GeHfO4 (P21/c)

GeHfO4 was derived from GeSiO4 (P21/c; itself made from GeO2 by substitution) by replacing Si by Hf.

Method
VASP relaxed the cell in PBE, with PBE PAW potentials (O, Ge_d, Hf_pv), a 520 eV cutoff, Gaussian smearing of 0.02 eV. That geometry also served for the hybrid HSE06@PBE (GPAW). A copy was also relaxed with the machine-learned potential MACE-MPA-0.

Computing times, on virtual CPUs of a shared Intel Xeon (Granite Rapids) server
Method | k-points | One run
PBE (VASP) | 5×6×5 | not given
r2SCAN (our DFT code) | 5×6×5 | 51 s on 1 CPU
HSE06@PBE (GPAW) | 3×3×3 | not given
MACE-MPA-0 | n/a | under 1 s on 1 CPU
One run is the wall time to compute the 12-atom cell from scratch, at fixed geometry with those k-points, plus any analysis of its bands, orbitals and charges, which differs between methods.

Structure
The crystal is monoclinic (P21/c). Its primitive cell in extended XYZ format, in Å:
12
Lattice="5.5588 0 0.1328 0 4.683 0 -2.1953 0 5.1028" pbc="T T T"
O 0.05 3.695 1.718
O 3.314 0.988 3.518
O 2.909 3.15 1.97
O 4.411 1.354 0.966
O 1.811 3.874 4.521
O 1.552 0.809 0.714
O -1.048 3.329 4.269
O 0.455 1.533 3.266
Hf 2.779 2.341 0.066
Hf 1.682 0 2.618
Ge -1.098 2.341 2.551
Ge 0 0 0

Hf has 6 O at 2.07 to 2.11 Å; Ge has 6 O at 1.89 to 1.98 Å.

Properties
Band gap (eV): PBE gives 2.39, HSE06@PBE gives 4.08
Formation energy (eV/atom): PBE gives −2.513, MACE-MPA-0 gives −2.678
Volume per atom (Å³): PBE gives 11.18, MACE-MPA-0 gives 11.12
Bulk modulus (GPa): PBE gives 204, MACE-MPA-0 gives 185
Harmonic-mean electron mass (m_e): PBE gives 0.408
Harmonic-mean hole mass (m_e): PBE gives 1.86

In PBE the gap is direct; the valence edge is mainly O p.

Experiment
A sample of this composition has been made, with a cell that fits I41/a (quoted by Shwetha et al., 2014).

Stability
At 0 K, PBE finds no imaginary vibration at the zone centre.